Relaxed structures: Pd2AuCuSn4

Films of Pd2AuCuSn4 were cut with (10-10) or (11-20) faces. Each has the bulk's composition, and bare surfaces. The in-plane lattice was held at the bulk's, and all atoms relaxed.

The (10-10) surface of Pd2AuCuSn4 (P-3m1), 10.7 Å film, relaxed in r2SCAN:
24
Lattice="4.1392 0 0 0 10.954 0 0 0 22.5166" pbc="T T F"
Sn 0 4.047 6.565
Sn 0 9.795 6.713
Pd 2.07 2.721 7.718
Au 2.07 5.548 7.725
Pd 2.07 8.379 7.706
Cu 2.07 0.074 7.809
Sn 0 1.344 8.813
Sn 0 7.027 8.828
Sn 2.07 3.965 10.079
Sn 2.07 9.648 10.087
Pd 0 2.631 11.246
Cu 0 0 11.258
Au 0 5.477 11.258
Pd 0 8.323 11.271
Sn 2.07 1.306 12.429
Sn 2.07 6.989 12.438
Sn 0 3.927 13.688
Sn 0 9.61 13.704
Cu 2.07 10.88 14.707
Pd 2.07 2.575 14.811
Au 2.07 5.406 14.792
Pd 2.07 8.233 14.799
Sn 0 1.159 15.803
Sn 0 6.907 15.952

The (10-10) surface of Pd2AuCuSn4 (P-3m1), 10.7 Å film, relaxed in PBEsol:
24
Lattice="4.1209 0 0 0 10.8539 0 0 0 22.5166" pbc="T T F"
Sn 0 3.994 6.59
Sn 0 9.688 6.738
Pd 2.06 2.68 7.722
Au 2.06 5.493 7.718
Pd 2.06 8.282 7.71
Cu 2.06 0.069 7.803
Sn 0 1.325 8.844
Sn 0 6.952 8.848
Sn 2.06 3.931 10.075
Sn 2.06 9.562 10.086
Cu 0 0 11.258
Pd 0 2.612 11.25
Au 0 5.427 11.258
Pd 0 8.242 11.267
Sn 2.06 1.292 12.431
Sn 2.06 6.923 12.441
Sn 0 3.902 13.669
Sn 0 9.529 13.673
Cu 2.06 10.785 14.713
Pd 2.06 2.572 14.807
Au 2.06 5.361 14.799
Pd 2.06 8.174 14.795
Sn 0 1.166 15.779
Sn 0 6.86 15.927

The (11-20) surface of Pd2AuCuSn4 (P-3m1), 10.3 Å film, relaxed in r2SCAN:
40
Lattice="10.954 0 0 0 7.1694 0 0 0 21.2416" pbc="T T F"
Sn 7.07 1.314 6.429
Sn 3.884 5.855 6.429
Sn 1.113 1.209 6.543
Sn 9.841 5.961 6.543
Pd 2.618 3.497 6.594
Cu 0 3.585 6.603
Au 5.477 3.585 6.565
Pd 8.337 3.673 6.594
Au 5.477 0 8.396
Pd 2.644 0.023 8.487
Sn 9.642 2.358 8.532
Sn 1.312 4.811 8.532
Pd 8.31 7.147 8.487
Sn 3.975 2.378 8.561
Sn 6.979 4.792 8.561
Cu 0 0 8.669
Sn 6.952 1.132 10.621
Sn 1.35 1.21 10.621
Pd 8.32 3.539 10.621
Cu 0 3.585 10.621
Pd 2.634 3.63 10.621
Au 5.477 3.585 10.621
Sn 4.002 6.038 10.621
Sn 9.604 5.96 10.621
Cu 0 0 12.573
Sn 3.975 2.378 12.68
Sn 9.642 2.358 12.709
Sn 1.312 4.811 12.709
Sn 6.979 4.792 12.68
Pd 2.644 0.023 12.754
Au 5.477 0 12.846
Pd 8.31 7.147 12.754
Pd 2.618 3.497 14.647
Cu 0 3.585 14.639
Pd 8.337 3.673 14.647
Sn 1.113 1.209 14.699
Au 5.477 3.585 14.677
Sn 9.841 5.961 14.699
Sn 7.07 1.314 14.812
Sn 3.884 5.855 14.812

The (11-20) surface of Pd2AuCuSn4 (P-3m1), 10.3 Å film, relaxed in PBEsol:
40
Lattice="10.8539 0 0 0 7.1376 0 0 0 21.2416" pbc="T T F"
Sn 7.011 1.296 6.443
Sn 3.843 5.842 6.443
Sn 1.142 1.208 6.561
Pd 2.598 3.492 6.594
Cu 0 3.569 6.601
Au 5.427 3.569 6.571
Pd 8.256 3.646 6.594
Sn 9.712 5.93 6.561
Au 5.427 0 8.384
Pd 2.622 0.011 8.523
Sn 9.558 2.36 8.545
Sn 1.296 4.777 8.545
Pd 8.232 7.127 8.523
Sn 3.937 2.368 8.564
Sn 6.917 4.77 8.564
Cu 0 0 8.655
Sn 6.862 1.13 10.621
Sn 1.325 1.207 10.621
Pd 8.237 3.525 10.621
Cu 0 3.569 10.621
Pd 2.617 3.613 10.621
Au 5.427 3.569 10.621
Sn 9.529 5.93 10.621
Sn 3.992 6.008 10.621
Cu 0 0 12.587
Pd 2.622 0.011 12.719
Sn 3.937 2.368 12.677
Sn 9.558 2.36 12.697
Sn 1.296 4.777 12.697
Sn 6.917 4.77 12.677
Pd 8.232 7.127 12.719
Au 5.427 0 12.857
Pd 2.598 3.492 14.648
Cu 0 3.569 14.641
Pd 8.256 3.646 14.648
Sn 1.142 1.208 14.68
Au 5.427 3.569 14.67
Sn 9.712 5.93 14.68
Sn 7.011 1.296 14.799
Sn 3.843 5.842 14.799
